Relaxed structures: Pb3GeSn2

Shear strain was applied to Pb3GeSn2 between [100] and [010]. The strain is the decrease of the right angle between them, in hundredths of a radian. Indices refer to the conventional cell of the ordered crystal (Imm2). On the tetragonal axes of the simpler crystal in which Pb and Sn aren't told apart, [010] is of the type <100> and [100] is of the type <100>. Only the atoms relaxed in the strained cells.

Pb3GeSn2 (Imm2), relaxed in PBE (VASP):
{"group": "Imm2", "cell": {"a": 4.684, "b": 4.75, "c": 20.462}, "sites": [["Ge", "2b", 0, 0.5, 0.4987], ["Pb", "2a", 0, 0, 0.2474], ["Pb", "2a", 0, 0, 0.5745], ["Pb", "2b", 0, 0.5, 0.8406], ["Sn", "2a", 0, 0, 0.9266], ["Sn", "2b", 0, 0.5, 0.1623]]}

Pb3GeSn2 (Imm2), +1.5% shear strain between [100] and [010], relaxed in PBE (VASP):
{"group": "C2", "cell": {"a": 6.621, "b": 20.462, "c": 4.684, "beta": 134.17}, "sites": [["Ge", "2a", 0, 0.4987, 0], ["Pb", "2a", 0, 0.8406, 0], ["Pb", "2b", 0, 0.0745, 0.5], ["Pb", "2b", 0, 0.7474, 0.5], ["Sn", "2a", 0, 0.1623, 0], ["Sn", "2b", 0, 0.4266, 0.5]]}

Pb3GeSn2 (Imm2), +3% shear strain between [100] and [010], relaxed in PBE (VASP):
{"group": "C2", "cell": {"a": 6.571, "b": 20.462, "c": 4.685, "beta": 133.73}, "sites": [["Ge", "2a", 0, 0.4987, 0], ["Pb", "2a", 0, 0.8406, 0], ["Pb", "2b", 0, 0.0745, 0.5], ["Pb", "2b", 0, 0.7474, 0.5], ["Sn", "2a", 0, 0.1623, 0], ["Sn", "2b", 0, 0.4266, 0.5]]}

Pb3GeSn2 (Imm2), +4.5% shear strain between [100] and [010], relaxed in PBE (VASP):
{"group": "C2", "cell": {"a": 6.521, "b": 20.462, "c": 4.686, "beta": 133.3}, "sites": [["Ge", "2a", 0, 0.4986, 0], ["Pb", "2a", 0, 0.8406, 0], ["Pb", "2b", 0, 0.0744, 0.5], ["Pb", "2b", 0, 0.7474, 0.5], ["Sn", "2a", 0, 0.1623, 0], ["Sn", "2b", 0, 0.4266, 0.5]]}
